Relaxed structures: Hf2Zr3O10

In Hf2Zr3O10 at 2 GPa, every Hf atom was replaced by Ti, Ge or Nb. Each began in the structure of Hf2Zr3O10, and the atoms and the lattice relaxed at 2 GPa within its symmetry.

Ti2Zr3O10 (R-3m), at 2 GPa, relaxed in PBEsol (VASP):
{"group": "R-3m", "cell": {"a": 3.524, "c": 42.205}, "sites": [["O", "6c", 0, 0, 0.0533], ["O", "6c", 0, 0, 0.1489], ["O", "6c", 0, 0, 0.2468], ["O", "6c", 0, 0, 0.351], ["O", "6c", 0, 0, 0.4485], ["Ti", "6c", 0, 0, 0.1009], ["Zr", "3b", 0, 0, 0.5], ["Zr", "6c", 0, 0, 0.2978]]}

Ge2Zr3O10 (R-3m), at 2 GPa, relaxed in PBEsol (VASP):
{"group": "R-3m", "cell": {"a": 3.495, "c": 42.954}, "sites": [["Ge", "6c", 0, 0, 0.1007], ["O", "6c", 0, 0, 0.054], ["O", "6c", 0, 0, 0.1482], ["O", "6c", 0, 0, 0.2471], ["O", "6c", 0, 0, 0.3508], ["O", "6c", 0, 0, 0.4485], ["Zr", "3b", 0, 0, 0.5], ["Zr", "6c", 0, 0, 0.2979]]}

Nb2Zr3O10 (R-3m), at 2 GPa, relaxed in PBEsol (VASP):
{"group": "R-3m", "cell": {"a": 3.549, "c": 43.174}, "sites": [["Nb", "6c", 0, 0, 0.1004], ["O", "6c", 0, 0, 0.0513], ["O", "6c", 0, 0, 0.1495], ["O", "6c", 0, 0, 0.2481], ["O", "6c", 0, 0, 0.3502], ["O", "6c", 0, 0, 0.4489], ["Zr", "3b", 0, 0, 0.5], ["Zr", "6c", 0, 0, 0.2993]]}
